Crystal record: Ge3N2O3 (Cmcm)

Ge3N2O3 was built from Hf3N2O3 (Cmcm) by replacing Hf by Ge.

How was it computed?
Structure relaxed by PBEsol in a DFT program. Also run on that structure: the hybrid HSE06. Relaxed separately: the machine-learned potential MACE-MPA-0+D3(BJ) and r2SCAN+rVV10.

Computing times, on virtual CPUs of a shared Intel Xeon (Granite Rapids) server
Method | k-points | One run
PBEsol | 7×7×3 | 74 s on 1 CPU
r2SCAN+rVV10 | 7×7×3 | 55 s on 1 CPU
HSE06 | 4×4×2 | 2.9 min on 2 CPUs
MACE-MPA-0+D3(BJ) | n/a | under 1 s on 1 CPU
One run is the wall time to compute the 16-atom cell from scratch, at fixed geometry with those k-points, plus any analysis of its bands, orbitals and charges, which differs between methods.

A machine-learned potential finds that this structure, once disturbed, distorts and gains at least 12 meV per atom.

Where are the atoms?
data_Ge3N2O3
_symmetry_space_group_name_H-M 'Cmcm'
_symmetry_Int_Tables_number 63
_cell_length_a 3.705
_cell_length_b 9.63
_cell_length_c 9.626
_cell_angle_alpha 90
_cell_angle_beta 90
_cell_angle_gamma 90
loop_
_atom_site_label
_atom_site_fract_x
_atom_site_fract_y
_atom_site_fract_z
N1 0 0.3066 0.0811
O1 0 0.7355 0.25
O2 0 0.044 0.1163
Ge1 0 0.1888 0.25
Ge2 0 0.1425 0.5543

What is known of its stability?
At 0 K, PBEsol finds no imaginary vibration at the zone centre, though MACE-MPA-0+D3(BJ) finds it unstable, with imaginary vibration in a supercell of 64 atoms (down to 86i cm⁻¹).

What does the calculation predict?
Property | PBEsol | HSE06 | MACE-MPA-0+D3(BJ) | r2SCAN+rVV10
Band gap (eV) | 1.80 | 3.24 | n/a | 2.49
Formation energy (eV/atom) | −0.899 | n/a | −1.028 | −0.968
Volume per atom (Å³) | 10.73 | n/a | 10.92 | 10.56
Bulk modulus (GPa) | n/a | n/a | 153 | n/a
Harmonic-mean electron mass (m_e) | 0.212 | n/a | n/a | 0.238

In PBEsol the gap is direct; the valence edge is mainly N p and O p; the conduction edge is mainly Ge s and N s.